Relaxed structures from a DFT study of Rh on C's site in SiC (F-43m)

They can include metastable forms, forms that only their symmetry keeps from distorting, and reference structures, such as a clean host or a free molecule. Many lattices were held, and may come from another functional.

A supercell with the defect (31 C, 1 Rh and 32 Si atoms, charge +1), relaxed in r2SCAN:
64
Lattice="0 8.7081 0 -8.7081 0 0 0 0 8.7081" pbc="T T T"
Rh -7.619 1.089 1.089
C -3.265 1.089 1.089
C -5.403 3.306 1.095
C -1.128 3.306 1.082
C -7.619 5.443 1.089
C -3.265 5.443 1.089
C -5.403 7.581 1.082
C -1.128 7.581 1.095
Si -2.188 0 2.178
Si -4.343 2.179 2.178
Si -6.53 4.366 2.178
Si -2.201 4.379 2.186
Si -4.33 6.508 2.186
Si -0.001 6.521 2.178
Si -0.167 2.345 2.345
Si -6.363 8.541 2.345
C -5.403 1.096 3.305
C -1.128 1.083 3.305
C -7.613 3.306 3.305
C -3.267 3.27 3.27
C -5.438 5.441 3.27
C -1.092 5.445 3.27
C -7.626 7.581 3.305
C -3.263 7.616 3.27
Si -0.001 0 4.365
Si -6.53 2.179 4.365
Si -2.201 2.186 4.378
Si -4.352 4.357 4.356
Si -0.008 4.379 4.378
Si -6.522 6.508 4.378
Si -2.179 6.53 4.356
Si -4.33 8.7 4.378
C -7.619 1.089 5.443
C -3.265 1.089 5.443
C -5.438 3.27 5.441
C -1.092 3.27 5.445
C -7.619 5.443 5.443
C -3.265 5.443 5.443
C -5.438 7.616 5.445
C -1.092 7.616 5.441
Si -6.53 0 6.52
Si -4.33 2.186 6.507
Si -0.001 2.179 6.52
Si -6.522 4.379 6.507
Si -2.179 4.357 6.529
Si -4.352 6.53 6.529
Si -0.008 6.508 6.507
Si -2.201 8.7 6.507
C -5.403 1.083 7.58
C -1.128 1.096 7.58
C -7.626 3.306 7.58
C -3.263 3.27 7.616
C -5.438 5.445 7.616
C -1.092 5.441 7.616
C -7.613 7.581 7.58
C -3.267 7.616 7.616
Si -6.363 2.345 8.541
Si -0.167 8.541 8.541
Si -4.343 0 8.707
Si -2.188 2.179 8.707
Si -4.33 4.379 8.699
Si -0.001 4.366 8.707
Si -6.53 6.521 8.707
Si -2.201 6.508 8.699

A supercell with the defect (107 C, 1 Rh and 108 Si atoms, charge +1), relaxed in r2SCAN:
216
Lattice="0 13.0622 0 -13.0622 0 0 0 0 13.0622" pbc="T T T"
Rh -11.977 1.086 1.091
C -7.617 1.088 1.089
C -3.268 1.088 1.089
C -9.753 3.31 1.093
C -5.443 3.268 1.089
C -1.133 3.31 1.083
C -11.974 5.445 1.089
C -7.603 5.459 1.09
C -3.282 5.459 1.086
C -9.794 7.62 1.089
C -5.443 7.619 1.088
C -1.091 7.62 1.089
C -11.974 9.794 1.089
C -7.603 9.78 1.086
C -3.282 9.78 1.091
C -9.752 11.929 1.083
C -1.133 11.929 1.094
C -5.443 11.971 1.089
Si -8.69 2.179 2.178
Si -4.358 2.18 2.18
Si -10.883 4.372 2.178
Si -6.526 4.359 2.179
Si -2.214 4.391 2.187
Si -8.703 6.536 2.179
Si -4.362 6.539 2.18
Si -0.003 6.536 2.18
Si -10.882 8.704 2.18
Si -6.523 8.7 2.18
Si -2.182 8.704 2.18
Si -8.671 10.848 2.187
Si -4.359 10.88 2.18
Si -0.001 10.867 2.178
Si -6.527 13.06 2.18
Si -2.195 13.061 2.178
Si -0.172 2.35 2.349
Si -10.712 12.89 2.349
C -9.752 1.094 3.31
C -5.443 1.088 3.268
C -1.133 1.083 3.31
C -11.968 3.31 3.31
C -7.615 3.269 3.268
C -3.274 3.271 3.272
C -9.793 5.447 3.268
C -5.443 5.446 3.269
C -1.095 5.451 3.272
C -11.974 7.62 3.268
C -7.616 7.619 3.269
C -3.269 7.62 3.269
C -9.791 9.788 3.272
C -5.442 9.793 3.269
C -1.092 9.792 3.269
C -11.979 11.929 3.31
C -7.611 11.967 3.272
C -3.27 11.971 3.269
Si -10.883 2.179 4.372
Si -6.526 2.18 4.359
Si -2.214 2.186 4.391
Si -8.705 4.357 4.356
Si -4.361 4.361 4.361
Si -0.01 4.391 4.391
Si -10.882 6.536 4.359
Si -6.53 6.532 4.358
Si -2.184 6.538 4.361
Si -8.701 8.701 4.361
Si -4.355 8.708 4.358
Si -0.003 8.704 4.359
Si -10.877 10.848 4.391
Si -6.524 10.878 4.361
Si -2.18 10.883 4.357
Si -8.671 13.052 4.391
Si -4.359 13.06 4.359
Si -0.001 13.061 4.372
C -11.974 1.088 5.445
C -9.794 3.269 5.447
C -5.443 3.268 5.446
C -7.619 5.443 5.444
C -3.269 5.446 5.446
C -9.794 7.619 5.446
C -5.443 7.619 5.444
C -1.092 7.62 5.446
C -7.617 9.794 5.446
C -3.267 9.796 5.444
C -5.442 11.97 5.446
C -1.092 11.971 5.447
C -7.603 1.091 5.459
C -3.282 1.086 5.459
C -1.095 3.271 5.451
C -11.971 5.459 5.459
C -11.976 9.78 5.459
C -9.791 11.967 5.451
Si -8.703 2.18 6.536
Si -4.362 2.18 6.539
Si -0.003 2.18 6.536
Si -10.882 4.359 6.536
Si -6.53 4.358 6.532
Si -2.184 4.361 6.538
Si -8.704 6.532 6.532
Si -4.356 6.533 6.533
Si -0.003 6.539 6.539
Si -10.882 8.7 6.539
Si -6.529 8.706 6.533
Si -2.181 8.708 6.532
Si -8.701 10.878 6.538
Si -4.355 10.881 6.532
Si -0.003 10.88 6.536
Si -10.882 13.06 6.536
Si -6.523 13.059 6.539
Si -2.182 13.06 6.536
C -9.794 1.088 7.62
C -5.443 1.089 7.62
C -1.091 1.088 7.62
C -11.974 3.268 7.62
C -7.616 3.269 7.619
C -3.269 3.268 7.62
C -9.794 5.446 7.619
C -5.443 5.444 7.62
C -1.092 5.446 7.62
C -11.973 7.619 7.62
C -7.618 7.62 7.62
C -3.267 7.619 7.62
C -9.794 9.793 7.62
C -5.443 9.795 7.62
C -1.092 9.793 7.619
C -11.974 11.971 7.62
C -7.616 11.97 7.62
C -3.269 11.97 7.619
Si -10.882 2.18 8.703
Si -6.523 2.18 8.7
Si -2.182 2.18 8.703
Si -8.701 4.361 8.701
Si -4.355 4.358 8.707
Si -0.002 4.359 8.703
Si -10.882 6.539 8.7
Si -6.529 6.533 8.706
Si -2.181 6.532 8.707
Si -8.704 8.708 8.707
Si -4.356 8.706 8.706
Si -0.003 8.7 8.7
Si -10.882 10.881 8.703
Si -6.53 10.881 8.707
Si -2.184 10.878 8.701
Si -8.703 13.06 8.703
Si -4.362 13.059 8.7
Si -0.003 13.06 8.704
C -11.974 1.088 9.794
C -7.603 1.087 9.78
C -3.282 1.091 9.78
C -9.79 3.272 9.788
C -5.442 3.269 9.793
C -1.091 3.269 9.792
C -7.617 5.446 9.794
C -3.267 5.443 9.796
C -11.976 5.459 9.78
C -9.794 7.62 9.793
C -5.443 7.62 9.795
C -1.092 7.619 9.793
C -11.971 9.78 9.78
C -7.619 9.796 9.796
C -3.269 9.794 9.794
C -9.793 11.971 9.792
C -5.443 11.97 9.793
C -1.095 11.967 9.788
Si -8.671 2.186 10.849
Si -10.876 4.391 10.849
Si -0.01 10.848 10.848
Si -2.214 13.052 10.848
Si -10.883 -0.001 10.867
Si -4.359 2.18 10.88
Si -0.001 2.179 10.867
Si -6.524 4.361 10.878
Si -2.179 4.357 10.882
Si -8.701 6.538 10.878
Si -4.355 6.532 10.881
Si -0.002 6.536 10.88
Si -10.882 8.703 10.88
Si -6.53 8.708 10.881
Si -2.184 8.701 10.878
Si -8.705 10.883 10.882
Si -4.361 10.878 10.878
Si -6.526 13.06 10.88
C -9.753 1.084 11.93
C -1.133 1.094 11.929
C -11.978 3.31 11.93
C -11.968 11.929 11.929
C -5.443 1.088 11.972
C -7.611 3.272 11.967
C -3.27 3.269 11.971
C -5.442 5.446 11.971
C -1.091 5.447 11.971
C -9.79 5.451 11.967
C -11.974 7.62 11.972
C -7.616 7.62 11.971
C -3.269 7.619 11.971
C -9.794 9.792 11.971
C -5.443 9.793 11.971
C -1.095 9.788 11.968
C -7.615 11.971 11.971
C -3.274 11.967 11.968
Si -10.716 2.346 12.893
Si -0.172 12.89 12.889
Si -8.69 -0.001 13.06
Si -6.526 2.18 13.059
Si -2.195 2.179 13.06
Si -8.671 4.391 13.053
Si -4.359 4.359 13.059
Si -0.001 4.372 13.06
Si -10.882 6.536 13.059
Si -6.523 6.539 13.059
Si -2.182 6.536 13.059
Si -8.703 8.703 13.059
Si -4.362 8.7 13.059
Si -0.003 8.704 13.059
Si -2.214 10.848 13.054
Si -10.883 10.867 13.06
Si -6.526 10.881 13.059
Si -4.358 13.06 13.059

A supercell with the defect (31 C, 1 Rh and 32 Si atoms, charge +1), relaxed in HSE06 with r2SCAN's correction to the forces for the k-mesh:
64
Lattice="0 8.6873 0 -8.6873 0 0 0 0 8.6873" pbc="T T T"
Rh -7.603 1.084 1.088
C -3.259 1.085 1.087
C -5.392 3.295 1.094
C -1.125 3.295 1.08
C -7.602 5.429 1.087
C -3.259 5.429 1.087
C -5.392 7.562 1.08
C -1.125 7.562 1.094
Si -2.182 0 2.172
Si -4.332 2.174 2.172
Si -6.514 4.355 2.172
Si -2.195 4.368 2.179
Si -4.319 6.493 2.179
Si 0 6.506 2.172
Si -0.167 2.341 2.339
Si -6.346 8.52 2.339
C -5.392 1.092 3.297
C -1.125 1.078 3.297
C -7.595 3.295 3.297
C -3.26 3.26 3.262
C -5.427 5.427 3.262
C -1.09 5.43 3.262
C -7.609 7.562 3.297
C -3.257 7.597 3.262
Si -4.341 4.346 4.344
Si -2.173 6.515 4.345
Si 0 0 4.354
Si -6.514 2.174 4.353
Si -2.195 2.181 4.367
Si -0.008 4.368 4.367
Si -6.506 6.492 4.367
Si -4.319 8.68 4.367
C -7.602 1.085 5.43
C -3.259 1.085 5.431
C -5.427 3.261 5.429
C -1.09 3.26 5.432
C -7.602 5.429 5.431
C -3.259 5.429 5.43
C -5.427 7.597 5.432
C -1.09 7.597 5.429
Si -6.514 0 6.504
Si -4.319 2.181 6.491
Si 0 2.174 6.504
Si -2.173 4.346 6.513
Si -6.506 4.368 6.491
Si -4.341 6.515 6.513
Si -0.008 6.493 6.491
Si -2.195 8.68 6.491
C -5.392 1.078 7.564
C -1.125 1.092 7.564
C -7.609 3.295 7.564
C -3.257 3.261 7.599
C -5.427 5.43 7.599
C -1.09 5.427 7.599
C -7.595 7.562 7.564
C -3.26 7.597 7.599
Si -6.348 2.339 8.52
Si -0.167 8.52 8.518
Si -4.332 0 8.685
Si -2.182 2.174 8.685
Si -4.319 4.368 8.678
Si 0 4.355 8.685
Si -6.514 6.506 8.685
Si -2.195 6.492 8.678

A supercell with the defect (31 C, 1 Rh and 32 Si atoms, charge +1), relaxed in PBEsol with r2SCAN's correction to the forces for the k-mesh:
64
Lattice="0 8.7165 0 -8.7165 0 0 0 0 8.7165" pbc="T T T"
Rh -7.627 1.09 1.089
C -3.269 1.089 1.09
C -5.41 3.307 1.099
C -1.13 3.307 1.082
C -7.628 5.447 1.09
C -3.27 5.447 1.091
C -5.409 7.587 1.082
C -1.13 7.586 1.099
Si -2.189 0 2.179
Si -4.347 2.181 2.179
Si -6.536 4.37 2.179
Si -2.202 4.383 2.188
Si -4.333 6.514 2.188
Si 0 6.528 2.179
Si -0.168 2.349 2.347
Si -6.368 8.548 2.348
C -5.409 1.097 3.309
C -1.13 1.08 3.309
C -7.619 3.307 3.309
C -3.271 3.271 3.273
C -5.445 5.445 3.273
C -1.094 5.449 3.273
C -7.637 7.586 3.309
C -3.268 7.622 3.273
Si 0 0 4.368
Si -6.536 2.181 4.368
Si -2.202 2.189 4.381
Si -4.355 4.361 4.359
Si -0.009 4.383 4.381
Si -6.527 6.514 4.381
Si -2.18 6.536 4.359
Si -4.333 8.708 4.381
C -7.628 1.089 5.449
C -3.27 1.088 5.449
C -5.445 3.271 5.447
C -7.628 5.447 5.449
C -3.27 5.447 5.449
C -1.094 7.622 5.447
C -1.094 3.271 5.451
C -5.445 7.622 5.451
Si -6.536 0 6.526
Si -4.333 2.19 6.512
Si 0 2.181 6.526
Si -6.527 4.383 6.512
Si -2.18 4.361 6.535
Si -4.355 6.537 6.535
Si -0.009 6.514 6.512
Si -2.202 8.708 6.512
C -5.409 1.08 7.589
C -1.13 1.097 7.589
C -7.636 3.307 7.589
C -3.268 3.271 7.624
C -5.445 5.449 7.624
C -1.094 5.445 7.624
C -7.619 7.587 7.588
C -3.271 7.622 7.624
Si -6.366 2.35 8.545
Si -0.168 8.548 8.547
Si -4.347 0 8.715
Si -2.189 2.181 8.715
Si -4.333 4.383 8.706
Si 0 4.37 8.715
Si -6.536 6.528 8.715
Si -2.202 6.514 8.706
